Tetragonal Na2Ca2AsSb from first principles

The starting structure is that of RbCaAs (P4/nmm), with half of the As replaced by Sb and Rb replaced by Na in one ordered arrangement.

PBE: plane-wave DFT (VASP), gave the structure
G0W0@PBEsol: many-body GW (VASP), at the PBE geometry
PET-OMat-S: machine-learned potential, relaxed for itself
rSCAN: meta-GGA DFT (GPAW), at the PBE geometry

Computing times, on virtual CPUs of a shared server
Method | k-points | One run
PBE (VASP) | 7×7×5 | not given
rSCAN (GPAW) | 7×7×5 | 3.6 min on 4 CPUs
HSE06@PBE (GPAW) | 4×4×3 | 2.6 min on 2 CPUs
G0W0@PBEsol (VASP) | 3×3×2 | not given
PET-OMat-S | n/a | under 1 s on 1 CPU
One run is the wall time to compute the 6-atom cell from scratch, at fixed geometry with those k-points, plus any analysis of its bands, orbitals and charges, which differs between methods.

A machine-learned potential finds that this structure, once disturbed, distorts and gains at least 80 meV per atom. The G0W0@PBEsol gap is rough, as its k-mesh is coarse.

Property | Method and value
Band gap (eV) | PBE gives 0.93, G0W0@PBEsol gives 1.63, rSCAN gives 1.25
Formation energy (eV/atom) | PBE gives −0.710, PET-OMat-S gives −0.706
Volume per atom (Å³) | PBE gives 32.93, PET-OMat-S gives 32.90
Highest TO phonon at Γ (cm⁻¹) | PBE gives 216, PET-OMat-S gives 216

In PBE the gap is indirect; the valence edge is mainly Sb p and Ca d; the conduction edge is mainly Ca d and Na s. Local-orbital PBE+D3 in the program CP2K has no result, as it failed a test of convergence.

At 0 K, PBE finds it unstable, with imaginary vibration at the zone centre (down to 55i cm⁻¹).

The crystal is tetragonal (P4mm). Its primitive cell in extended XYZ format, in Å:
6
Lattice="5.124 0 0 0 5.124 0 0 0 7.5254" pbc="T T T"
Na 0 0 2.841
Na 2.562 2.562 4.567
Ca 2.562 0 0.106
Ca 0 2.562 0.106
As 2.562 2.562 1.589
Sb 0 0 5.843